Relaxed structures: CaHfGeO5

In CaHfGeO5, a fraction x of the Hf atoms was replaced by Zr. Every composition used one cell of 16 atoms with 2 of these sites, and the atoms and the lattice relaxed.

CaHfGeO5 (C2/c), relaxed in HSE06:
{"group": "C2/c", "cell": {"a": 6.875, "b": 9.1, "c": 7.475, "beta": 113.68}, "sites": [["Ca", "4e", 0, 0.3282, 0.25], ["Ge", "4e", 0, 0.3218, 0.75], ["Hf", "4a", 0, 0, 0], ["O", "4e", 0, 0.0828, 0.25], ["O", "8f", 0.108, 0.2112, 0.6203], ["O", "8f", 0.1806, 0.4437, 0.9142]]}

Ca2HfZrGe2O10 (P-1), relaxed in PBEsol (doubtful: two programs disagree under PBEsol):
{"group": "P-1", "cell": {"a": 5.685, "b": 5.69, "c": 7.436, "alpha": 103.93, "beta": 103.58, "gamma": 106.31}, "sites": [["Ca", "2i", 0.329, 0.6694, 0.2552], ["Ge", "2i", 0.323, 0.6801, 0.7495], ["Hf", "1a", 0, 0, 0], ["O", "2i", 0.0831, 0.9125, 0.2486], ["O", "2i", 0.0962, 0.6782, 0.876], ["O", "2i", 0.2661, 0.3784, 0.5795], ["O", "2i", 0.3259, 0.902, 0.619], ["O", "2i", 0.3762, 0.2639, 0.0815], ["Zr", "1b", 0, 0, 0.5]]}

Ca2HfZrGe2O10 (P-1), relaxed in r2SCAN (doubtful: two programs disagree under PBEsol):
{"group": "P-1", "cell": {"a": 5.581, "b": 5.773, "c": 7.451, "alpha": 104.42, "beta": 102.0, "gamma": 107.17}, "sites": [["Ca", "2i", 0.3461, 0.6816, 0.7071], ["Ge", "2i", 0.3132, 0.6735, 0.2497], ["Hf", "1a", 0, 0, 0], ["O", "2i", 0.0738, 0.6621, 0.3729], ["O", "2i", 0.1018, 0.9303, 0.7517], ["O", "2i", 0.2803, 0.3725, 0.1025], ["O", "2i", 0.3086, 0.8903, 0.1235], ["O", "2i", 0.3976, 0.2466, 0.5582], ["Zr", "1b", 0, 0, 0.5]]}
